Relaxed structures: CuGaO2

In CuGaO2, a fraction x of the Ga atoms was replaced by In. Every composition used one cell of 12 atoms with 3 of these sites, and the atoms and the lattice relaxed.

CuGaO2 (R-3m), relaxed in WC (SIESTA):
{"group": "R-3m", "cell": {"a": 2.983, "c": 17.22}, "sites": [["Cu", "3a", 0, 0, 0], ["Ga", "3b", 0, 0, 0.5], ["O", "6c", 0, 0, 0.1075]]}

Cu3InGa2O6 (C2/m), relaxed in WC (SIESTA):
{"group": "C2/m", "cell": {"a": 5.349, "b": 9.275, "c": 6.039, "beta": 107.29}, "sites": [["Cu", "2b", 0, 0.5, 0], ["Cu", "4g", 0, 0.1809, 0], ["Ga", "4h", 0, 0.3333, 0.5], ["In", "2c", 0, 0, 0.5], ["O", "4i", 0.0824, 0.5, 0.3197], ["O", "8j", 0.1175, 0.1787, 0.3197]]}

Cu3In2GaO6 (C2/m), relaxed in WC (SIESTA):
{"group": "C2/m", "cell": {"a": 5.547, "b": 9.625, "c": 6.075, "beta": 107.92}, "sites": [["Cu", "2a", 0, 0, 0], ["Cu", "4g", 0, 0.3507, 0], ["Ga", "2d", 0, 0.5, 0.5], ["In", "4h", 0, 0.1667, 0.5], ["O", "4i", 0.1272, 0, 0.3173], ["O", "8j", 0.0936, 0.3453, 0.3181]]}

CuInO2 (started in R-3m), relaxed in WC (SIESTA):
{"group": "C2/m", "cell": {"a": 5.753, "b": 3.321, "c": 6.11, "beta": 108.28}, "sites": [["Cu", "2a", 0, 0, 0], ["In", "2d", 0, 0.5, 0.5], ["O", "4i", 0.1054, 0, 0.3161]]}
